Relaxed structures: SnSi2Ge3

In SnSi2Ge3, one Sn atom in 4 was replaced by Ga, Sb or Bi. All runs used one cell of 24 atoms, in which the atoms and the lattice relaxed.

Ga substituting for Sn in SnSi2Ge3 (P3m1), 1 in 4, relaxed in PBEsol (GPAW):
{"group": "P3m1", "cell": {"a": 8.013, "c": 9.99}, "sites": [["Ga", "1a", 0, 0, 0.0096], ["Ge", "1a", 0, 0, 0.2557], ["Ge", "1b", "1/3", "2/3", 0.8985], ["Ge", "1c", "2/3", "1/3", 0.5858], ["Ge", "3d", 0.0001, 0.5001, 0.2654], ["Ge", "3d", 0.1664, 0.3328, 0.581], ["Ge", "3d", 0.3119, 0.156, 0.9001], ["Si", "1b", "1/3", "2/3", 0.659], ["Si", "1c", "2/3", "1/3", 0.3436], ["Si", "3d", 0.1651, 0.3303, 0.3398], ["Si", "3d", 0.3318, 0.1659, 0.6614], ["Sn", "3d", 0.5034, 0.0068, 0.0016]]}

Sb substituting for Sn in SnSi2Ge3 (P3m1), 1 in 4, relaxed in PBEsol (GPAW):
{"group": "P3m1", "cell": {"a": 8.122, "c": 9.968}, "sites": [["Ge", "1a", 0, 0, 0.2716], ["Ge", "1b", "1/3", "2/3", 0.8945], ["Ge", "1c", "2/3", "1/3", 0.5861], ["Ge", "3d", 0.1663, 0.3325, 0.5826], ["Ge", "3d", 0.3409, 0.1704, 0.897], ["Ge", "3d", 0.5003, 0.0007, 0.2691], ["Sb", "1a", 0, 0, 0.9997], ["Si", "1b", "1/3", "2/3", 0.6544], ["Si", "1c", "2/3", "1/3", 0.3432], ["Si", "3d", 0.1675, 0.335, 0.3406], ["Si", "3d", 0.3317, 0.1658, 0.6562], ["Sn", "3d", 0.0052, 0.5026, 0.0047]]}

Bi substituting for Sn in SnSi2Ge3 (P3m1), 1 in 4, relaxed in PBEsol (GPAW):
{"group": "P3m1", "cell": {"a": 8.139, "c": 10.025}, "sites": [["Bi", "1a", 0, 0, 0.0019], ["Ge", "1a", 0, 0, 0.2802], ["Ge", "1b", "1/3", "2/3", 0.8963], ["Ge", "1c", "2/3", "1/3", 0.582], ["Ge", "3d", 0.167, 0.334, 0.5836], ["Ge", "3d", 0.3473, 0.1737, 0.8938], ["Ge", "3d", 0.5003, 0.0005, 0.2681], ["Si", "1b", "1/3", "2/3", 0.6577], ["Si", "1c", "2/3", "1/3", 0.3409], ["Si", "3d", 0.1682, 0.3364, 0.3426], ["Si", "3d", 0.3334, 0.1667, 0.6548], ["Sn", "3d", 0.0043, 0.5022, 0.0041]]}
